Orthorhombic Lu2TaN3O from first principles

This crystal was built from La2TaN3O (Immm) by replacing La by Lu.

Method
r2SCAN: meta-GGA DFT (our DFT code), gave the structure
HSE06: hybrid DFT (our DFT code), relaxed for itself
PBEsol: plane-wave DFT (our DFT code), relaxed for itself

Computing times, on virtual CPUs of a shared AMD EPYC server
Method | k-points | One run
r2SCAN (our DFT code) | 10×10×10 | 94 s on 1 CPU
r2SCAN (VASP) | 10×10×10 | not given
PBEsol (our DFT code) | 10×10×10 | 56 s on 1 CPU
r2SCAN (our DFT code, second run) | 10×10×10 | 43 s on 1 CPU
HSE06 (our DFT code) | 10×10×10 | 38 s on 12 CPUs
HISS (our DFT code) | 10×10×10 | 47 s on 12 CPUs
One run is the wall time to compute the 7-atom cell from scratch, at fixed geometry with those k-points, plus any analysis of its bands, orbitals and charges, which differs between methods.

A machine-learned potential finds that this structure, once disturbed, distorts and gains at least 201 meV per atom.

Structure
The crystal is orthorhombic, Immm (No. 71), with a = 3.853 Å, b = 3.965 Å, c = 12.050 Å. Its sites are N 2d (0, 1/2, 0), 4i (0, 0, 0.1728); O 2b (1/2, 0, 0); Lu 4i (0, 0, 0.3488); Ta 2a (0, 0, 0). Ta has 4 N at 1.98 to 2.08 and 2 O at 1.93 Å.

Properties
Property | Method and value
Band gap (eV) | r2SCAN gives 0.55, HSE06 gives 1.21, PBEsol gives 0.08
Formation energy (eV/atom) | r2SCAN gives −1.858, HSE06 gives −1.711, PBEsol gives −1.693
Volume per atom (Å³) | r2SCAN gives 13.15, HSE06 gives 13.17, PBEsol gives 13.03
Harmonic-mean electron mass (m_e) | r2SCAN gives 0.243, HSE06 gives 0.251
Harmonic-mean hole mass (m_e) | r2SCAN gives 0.28, HSE06 gives 0.28
Highest TO phonon at Γ (cm⁻¹) | HSE06 gives 807, PBEsol gives 811

In r2SCAN the gap is direct; the valence edge is mainly N p; the conduction edge is mainly Ta d. The hybrid HISS in our DFT code disagrees on the band gap, giving 1.77 eV.

Stability
At 0 K, PBEsol finds it unstable, with imaginary vibration at the zone centre (down to 352i cm⁻¹).